Relaxed structures: TiNiCu2

Films of TiNiCu2 with (010) faces were cut to different thicknesses. Each has the bulk's composition, and bare surfaces. Indices refer to the conventional cell of the ordered crystal (P21/m). The in-plane lattice was held at the bulk's, and all atoms relaxed.

TiNiCu2 (P21/m), relaxed in r2SCAN+rVV10:
{"group": "P2_1/m", "cell": {"a": 5.08, "b": 3.756, "c": 5.529, "beta": 111.92}, "sites": [["Cu", "2e", 0.0758, 0.25, 0.3916], ["Cu", "2e", 0.4264, 0.75, 0.6311], ["Ni", "2e", 0.2853, 0.25, 0.8798], ["Ti", "2e", 0.223, 0.75, 0.1254]]}

The (010) surface of TiNiCu2 (P21/m), 3.8 Å film, relaxed in r2SCAN:
8
Lattice="5.5472 0.0111 0 -1.9095 4.7282 0 0 0 14.8771" pbc="T T F"
Ni 4.617 0.981 6.359
Cu 0.791 2.82 6.429
Ti 3.654 3.345 6.578
Cu 1.914 0.555 6.705
Cu 1.724 4.184 8.173
Ti -0.016 1.395 8.299
Cu 2.847 1.919 8.448
Ni -0.98 3.758 8.518

The (010) surface of TiNiCu2 (P21/m), 3.8 Å film, relaxed in PBEsol:
8
Lattice="5.5356 -0.0004 0 -1.9152 4.6916 0 0 0 14.8771" pbc="T T F"
Ni 4.587 0.957 6.367
Cu 0.761 2.804 6.422
Ti 3.622 3.305 6.576
Cu 1.905 0.557 6.701
Cu 1.716 4.134 8.176
Ti -0.001 1.386 8.301
Cu 2.859 1.887 8.455
Ni -0.966 3.734 8.51

The (010) surface of TiNiCu2 (P21/m), 3.8 Å film, relaxed in r2SCAN+rVV10:
8
Lattice="5.5286 0.0094 0 -1.9045 4.7099 0 0 0 14.8771" pbc="T T F"
Ni 4.598 0.972 6.363
Cu 0.787 2.813 6.427
Ti 3.635 3.326 6.574
Cu 1.91 0.556 6.699
Cu 1.714 4.163 8.178
Ti -0.011 1.393 8.303
Cu 2.837 1.906 8.45
Ni -0.974 3.747 8.514

The (010) surface of TiNiCu2 (P21/m), 5.6 Å film, relaxed in r2SCAN:
12
Lattice="5.5472 0.0111 0 -1.9095 4.7282 0 0 0 16.7541" pbc="T T F"
Ti 3.387 3.645 6.449
Cu 2.055 0.468 6.546
Cu 0.818 2.749 6.562
Ni 4.391 1.269 6.664
Ti 0.353 1.014 8.377
Cu 2.731 2.054 8.377
Ni -0.795 3.427 8.377
Cu 1.634 4.32 8.377
Ni 4.391 1.269 10.09
Cu 2.055 0.468 10.208
Cu 0.818 2.749 10.192
Ti 3.387 3.645 10.305

The (010) surface of TiNiCu2 (P21/m), 5.6 Å film, relaxed in PBEsol:
12
Lattice="5.5356 -0.0004 0 -1.9152 4.6916 0 0 0 16.7541" pbc="T T F"
Ti 3.377 3.604 6.452
Cu 2.035 0.46 6.561
Ni 4.376 1.247 6.648
Cu 0.812 2.724 6.563
Ti 0.336 1.011 8.377
Cu 2.734 2.03 8.377
Ni -0.789 3.404 8.377
Cu 1.635 4.278 8.377
Ni 4.376 1.247 10.107
Cu 2.035 0.46 10.193
Cu 0.812 2.724 10.191
Ti 3.377 3.604 10.302

The (010) surface of TiNiCu2 (P21/m), 5.6 Å film, relaxed in r2SCAN+rVV10:
12
Lattice="5.5286 0.0094 0 -1.9045 4.7099 0 0 0 16.7541" pbc="T T F"
Ti 3.376 3.625 6.443
Cu 2.045 0.469 6.548
Cu 0.814 2.741 6.566
Ni 4.377 1.26 6.661
Ti 0.35 1.01 8.377
Cu 2.724 2.045 8.377
Ni -0.792 3.413 8.377
Cu 1.628 4.302 8.377
Ni 4.377 1.26 10.093
Cu 2.045 0.469 10.206
Cu 0.814 2.741 10.188
Ti 3.376 3.625 10.312

The (010) surface of TiNiCu2 (P21/m), 7.5 Å film, relaxed in r2SCAN:
16
Lattice="5.5472 0.0111 0 -1.9095 4.7282 0 0 0 18.6312" pbc="T T F"
Cu 2.029 0.479 6.513
Cu 0.828 2.744 6.532
Ti 3.465 3.598 6.469
Ni 4.422 1.225 6.657
Cu 1.589 4.327 8.316
Ti 0.358 1.026 8.371
Cu 2.734 2.018 8.366
Ni -0.754 3.399 8.392
Ni 4.392 1.34 10.239
Cu 2.048 0.413 10.315
Cu 0.904 2.721 10.265
Ti 3.279 3.714 10.26
Ni -0.785 3.514 11.974
Cu 2.81 1.995 12.099
Cu 1.608 4.26 12.119
Ti 0.173 1.141 12.162

The (010) surface of TiNiCu2 (P21/m), 7.5 Å film, relaxed in PBEsol:
16
Lattice="5.5356 -0.0004 0 -1.9152 4.6916 0 0 0 18.6312" pbc="T T F"
Cu 2.018 0.472 6.528
Cu 0.823 2.725 6.542
Ti 3.452 3.55 6.475
Ni 4.413 1.198 6.639
Cu 1.591 4.288 8.324
Ti 0.346 1.018 8.369
Cu 2.728 1.997 8.369
Ni -0.749 3.375 8.399
Ni 4.369 1.317 10.232
Cu 2.029 0.403 10.307
Cu 0.892 2.694 10.262
Ti 3.274 3.674 10.263
Ni -0.793 3.493 11.993
Cu 2.797 1.966 12.089
Cu 1.602 4.219 12.103
Ti 0.168 1.141 12.157

The (010) surface of TiNiCu2 (P21/m), 7.5 Å film, relaxed in r2SCAN+rVV10:
16
Lattice="5.5286 0.0094 0 -1.9045 4.7099 0 0 0 18.6312" pbc="T T F"
Cu 2.023 0.476 6.519
Cu 0.828 2.735 6.538
Ti 3.451 3.579 6.465
Ni 4.407 1.218 6.658
Cu 1.585 4.309 8.321
Ti 0.356 1.021 8.372
Cu 2.725 2.01 8.369
Ni -0.75 3.384 8.394
Ni 4.374 1.335 10.237
Cu 2.039 0.41 10.31
Cu 0.9 2.709 10.262
Ti 3.268 3.698 10.259
Ni -0.783 3.501 11.974
Cu 2.797 1.985 12.093
Cu 1.601 4.243 12.113
Ti 0.173 1.14 12.167
